Crystal record: DyCo4Al8 (I4/mmm)

The starting structure is that of YMn4Al8 (I4/mmm), with Y replaced by Dy, and Mn replaced by Co.

Method
VASP relaxed the atoms and the lattice in PBE, with PBE PAW potentials (Al, Co, Dy_3), a 520 eV cutoff, Gaussian smearing of 0.1 eV and 6×6×6 k-points along the computed cell's own vectors. The spins are collinear and spin–orbit coupling is left out, so no moment has an orbital part. An atom's moment is the part within a sphere round it, so the atoms' moments needn't add up to the cell's.

Computing times, on virtual CPUs of a shared Intel Xeon server
Method | k-points | Work | Runs | Total CPU time
PBE (VASP) | 6×6×6 | 1 cell of 13 atoms, relaxed | 6 | 3.6 h
A total includes any relaxation, mostly from another method's geometry, and further runs for band edges, spin states, other properties or references, whose cells and meshes can differ.

The 4f electrons of Dy are frozen in the core, as in Dy³⁺, so no computed moment includes theirs. By Hund's rules the free ion has 10 μB, from spin and orbit together, and a crystal's field can lower that. The PBE formation energy is against the pure elements, each relaxed by the same method, and has no fitted corrections. In a test on known compounds, such values lay typically 0.05 eV per atom from measured enthalpies, and over 0.18 in one case of ten. It doesn't show whether the crystal is stable against other compounds.

Structure
The crystal is tetragonal (I4/mmm). Its 13-atom cell in JSON:
{"lattice_angstrom": [[-4.2652, 4.2652, 2.5511], [4.2652, -4.2652, 2.5511], [4.2652, 4.2652, -2.5511]], "species": ["Al", "Al", "Al", "Al", "Al", "Al", "Al", "Al", "Co", "Co", "Co", "Co", "Dy"], "fractional": [[0.0, 0.3398, 0.3398], [0.3398, 0.0, 0.3398], [0.6602, 0.0, 0.6602], [0.0, 0.6602, 0.6602], [0.5, 0.2773, 0.7773], [0.2773, 0.5, 0.7773], [0.7227, 0.5, 0.2227], [0.5, 0.7227, 0.2227], [0.5, 0.5, 0.5], [0.5, 0.0, 0.0], [0.0, 0.5, 0.0], [0.0, 0.0, 0.5], [0.0, 0.0, 0.0]]}

Spin moments in μB, without the 4f electrons of Dy, in the same order of atoms:
PBE: 0.00 0.00 0.00 0.00 0.00 0.00 0.00 0.00 0.00 0.00 0.00 0.00 0.00

Results
Net spin moment of the 13-atom cell, without the 4f electrons of Dy: PBE gives 0.00 μB
Formation energy: PBE gives −0.513 eV/atom
Volume: PBE gives 14.28 Å³ per atom

In PBE the state given has no atom with a moment of 0.1 μB or more, and no gap or one of under 0.1 eV. Its spins started with sizes of 2.5 μB on Co. The crystal was first relaxed from a start with parallel spins, and two other patterns of signs were then tried at that geometry. Both ended with much the same moments as the first. An order that wasn't tried may lie lower. The relaxation kept the symmetry of the atoms and their starting spins. Any distortions of under 0.02 Å were then averaged out.